Crystal record: Sr3HfMn2O9 (P4mm)

Sr3HfMn2O9 was modelled from Sr3HfTi2O9 (P4/mmm; itself made from SrTiO3 by substitution) by replacing Ti by Zr, then replacing Zr by Mn.

Method
Structure relaxed by r2SCAN in the program VASP. Also run on that structure: LDA+U (GPAW; U = 3.9 eV on Mn 3d). Relaxed separately: PBEsol (VASP).

Computing times, on virtual CPUs of a shared Intel Xeon server
Method | k-points | One run
r2SCAN (VASP) | 8×8×3 | not given
r2SCAN (GPAW) | 8×8×3 | 12 min on 8 CPUs
PBEsol (VASP) | 8×8×3 | not given
LDA+U (GPAW) | 8×8×3 | 7.9 min on 8 CPUs
r2SCAN+rVV10 (VASP) | 8×8×3 | not given
HSE06 (VASP) | 4×4×2 | not given
One run is the wall time to compute the 15-atom cell from scratch, at fixed geometry with those k-points, plus any analysis of its bands, orbitals and charges, which differs between methods.

To within 0.02 Å, the relaxed crystal has the higher symmetry P4/mmm. In a test of crystals so near a higher symmetry, about one in twenty had stopped over 1 meV per atom short of its minimum. The formation energy's elemental references include antiferromagnetic fcc Mn. The density of states is a broadened average over interpolated bands, and can be 20% or more from the value at the Fermi level itself. Bulk Sr3HfMn2O9 was computed with one antiparallel order, which can lower its symmetry. At its relaxed geometry under PBEsol, the parallel order ends about 70 meV per magnetic atom higher, and no other order was tried.

Structure
The crystal is tetragonal (P4mm). Its primitive cell in POSCAR format:
Sr3HfMn2O9
1.0
-3.9496 0 0
0 -3.9496 0
0 0 11.5932
O Mn Sr Hf
9 2 3 1
Direct
0.5 0 0.1619
0.5 0.5 0
0 0.5 0.1619
0.5 0 0.5002
0.5 0.5 0.3202
0 0.5 0.5002
0.5 0 0.8382
0.5 0.5 0.6798
0 0.5 0.8382
0.5 0.5 0.1606
0.5 0.5 0.8393
0 0 0.9999
0 0 0.3186
0 0 0.6812
0.5 0.5 0.4999

Stability
At 0 K, the machine-learned potential PET-OMat-S finds it unstable, with imaginary vibration at the zone centre (down to 65i cm⁻¹).

Properties
Property | r2SCAN | PBEsol | LDA+U
Formation energy (eV/atom) | −2.952 | −2.708 | n/a
Volume per atom (Å³) | 12.06 | 11.90 | n/a
Density of states within 0.4 eV of E_F (states/eV per atom) | 0.28 | 0.38 | 0.33

It has no band gap in r2SCAN, and the states at the Fermi level are mainly O p.